Relaxed structures: Ga8N3P3Sb2

One point defect at a time was put into Ga8N3P3Sb2: Ga vacancy (site 2 of 8); N interstitial. The perfect cell has 32 atoms. Its lattice was held, and the atoms relaxed.

Ga8N3P3Sb2 (Pm), relaxed in PBEsol:
{"group": "Pm", "cell": {"a": 6.815, "b": 3.79, "c": 12.399, "beta": 104.78}, "sites": [["Ga", "1a", 0.012, 0, 0.0291], ["Ga", "1a", 0.4931, 0, 0.2593], ["Ga", "1a", 0.5644, 0, 0.7238], ["Ga", "1a", 0.954, 0, 0.4584], ["Ga", "1b", 0.0509, 0.5, 0.7677], ["Ga", "1b", 0.4882, 0.5, 0.0404], ["Ga", "1b", 0.6665, 0.5, 0.4702], ["Ga", "1b", 0.8907, 0.5, 0.2553], ["N", "1a", 0.6284, 0, 0.4173], ["N", "1b", 0.5809, 0.5, 0.2022], ["N", "1b", 0.9239, 0.5, 0.4164], ["P", "1a", 0.0917, 0, 0.2232], ["P", "1b", 0.1402, 0.5, 0.9621], ["P", "1b", 0.7082, 0.5, 0.6684], ["Sb", "1a", 0.177, 0, 0.6649], ["Sb", "1a", 0.6298, 0, 0.9413]]}

A neutral Ga vacancy (site 2 of 8) in Ga8N3P3Sb2 (Pm), 32-atom cell, relaxed in PBEsol:
31
Lattice="0 7.5806 0 6.8044 -3.7903 -0.3831 -3.8318 0 -11.7917" pbc="T T T"
P -2.746 1.915 -11.505
Sb 0.557 3.791 -11.468
P -3.009 5.838 -11.316
Sb 0.648 -0.064 -11.213
Ga -2.62 2.037 -9.178
Ga 0.977 3.852 -8.869
Ga -2.805 5.956 -8.945
Ga 0.993 0.126 -8.582
P 2.183 -1.846 -8.274
P 2.135 2.04 -7.951
Sb -1.415 4.031 -8.008
Sb -1.423 0.36 -7.556
Ga 2.942 -2.042 -6.05
Ga 4.914 -0.046 -5.791
N -1.864 1.52 -5.8
Ga 2.978 1.993 -5.652
N 4.858 1.915 -5.268
N 3.017 -0.229 -5.232
N 2.824 3.887 -4.913
Ga 4.909 3.922 -4.802
Ga 2.668 -0.214 -3.322
Ga 5.269 1.578 -3.327
Ga 1.889 4.297 -3.295
P -0.169 -0.237 -2.864
P -0.2 3.389 -2.781
N 3.44 1.392 -2.616
N 2.804 -1.878 -2.444
Ga 6.611 -3.649 -0.964
Ga 3.16 1.738 -0.804
Ga 2.881 5.741 -0.58
Ga -0.088 3.799 -0.436

A neutral N interstitial in Ga8N3P3Sb2 (Pm), 32-atom cell, relaxed in PBEsol:
33
Lattice="0 7.5806 0 6.8044 -3.7903 -0.3831 -3.8318 0 -11.7917" pbc="T T T"
P -2.848 1.888 -11.385
P -2.791 5.654 -11.401
Sb 0.568 0.062 -11.277
Sb 0.614 3.761 -11.34
Ga -2.788 1.95 -9.052
Ga -2.672 5.717 -9.101
Ga 0.954 3.836 -8.754
Ga 0.869 0.126 -8.667
P 2.051 -1.802 -8.166
P 2.218 1.992 -8.128
Sb -1.458 3.797 -7.864
Sb -1.548 0.062 -7.792
Ga 3.117 2.679 -6.014
Ga 1.826 -1.799 -5.764
Ga 4.467 0.04 -5.753
N -0.829 1.279 -5.536
Ga -0.49 6.707 -5.381
N 4.699 1.907 -5.233
N 2.72 -0.226 -5.111
N 2.343 4.064 -5.094
N -1.474 2.007 -4.821
Ga 2.321 0.02 -3.301
Ga 4.961 1.882 -3.31
Ga 5.053 -1.984 -3.218
Ga 2.218 3.858 -3.246
P -0.22 -0.066 -2.679
N 3.154 -1.939 -2.551
N 3.069 1.929 -2.621
P -0.356 3.791 -2.596
Ga 6.65 -0.003 -0.687
Ga 3.037 1.91 -0.683
Ga 3.122 5.689 -0.624
Ga -0.084 7.542 -0.352
